Relaxed structures: Zr3N2

In Zr3N2 at 4.5 GPa, every Zr atom was replaced by Ti or Hf. Each began in the structure of Zr3N2, and the atoms and the lattice relaxed at 4.5 GPa within its symmetry.

Zr3N2 (R-3m), at 4.5 GPa, relaxed in rMS-RPBEl (VASP):
{"group": "R-3m", "cell": {"a": 3.246, "c": 23.474}, "sites": [["N", "6c", 0, 0, 0.3892], ["Zr", "3a", 0, 0, 0], ["Zr", "6c", 0, 0, 0.2221]]}

Ti3N2 (R-3m), at 4.5 GPa, relaxed in r2SCAN (our DFT code):
{"group": "R-3m", "cell": {"a": 2.976, "c": 21.371}, "sites": [["N", "6c", 0, 0, 0.391], ["Ti", "3a", 0, 0, 0], ["Ti", "6c", 0, 0, 0.2216]]}

Ti3N2 (R-3m), at 4.5 GPa, relaxed in PBEsol (our DFT code):
{"group": "R-3m", "cell": {"a": 2.96, "c": 21.181}, "sites": [["N", "6c", 0, 0, 0.3914], ["Ti", "3a", 0, 0, 0], ["Ti", "6c", 0, 0, 0.222]]}

Ti3N2 (R-3m), at 4.5 GPa, relaxed in rMS-RPBEl (VASP):
{"group": "R-3m", "cell": {"a": 2.988, "c": 21.441}, "sites": [["N", "6c", 0, 0, 0.391], ["Ti", "3a", 0, 0, 0], ["Ti", "6c", 0, 0, 0.2211]]}

Ti3N2 (R-3m), at 4.5 GPa, relaxed in HSE06 (our DFT code):
{"group": "R-3m", "cell": {"a": 2.959, "c": 21.273}, "sites": [["N", "6c", 0, 0, 0.3909], ["Ti", "3a", 0, 0, 0], ["Ti", "6c", 0, 0, 0.2214]]}

Hf3N2 (R-3m), at 4.5 GPa, relaxed in r2SCAN (our DFT code):
{"group": "R-3m", "cell": {"a": 3.189, "c": 23.156}, "sites": [["Hf", "3a", 0, 0, 0], ["Hf", "6c", 0, 0, 0.2202], ["N", "6c", 0, 0, 0.3881]]}

Hf3N2 (R-3m), at 4.5 GPa, relaxed in PBEsol (our DFT code):
{"group": "R-3m", "cell": {"a": 3.173, "c": 22.968}, "sites": [["Hf", "3a", 0, 0, 0], ["Hf", "6c", 0, 0, 0.2208], ["N", "6c", 0, 0, 0.389]]}

Hf3N2 (R-3m), at 4.5 GPa, relaxed in rMS-RPBEl (VASP):
{"group": "R-3m", "cell": {"a": 3.185, "c": 23.095}, "sites": [["Hf", "3a", 0, 0, 0], ["Hf", "6c", 0, 0, 0.2205], ["N", "6c", 0, 0, 0.3886]]}

Hf3N2 (R-3m), at 4.5 GPa, relaxed in HSE06 (our DFT code):
{"group": "R-3m", "cell": {"a": 3.189, "c": 23.175}, "sites": [["Hf", "3a", 0, 0, 0], ["Hf", "6c", 0, 0, 0.2203], ["N", "6c", 0, 0, 0.3879]]}
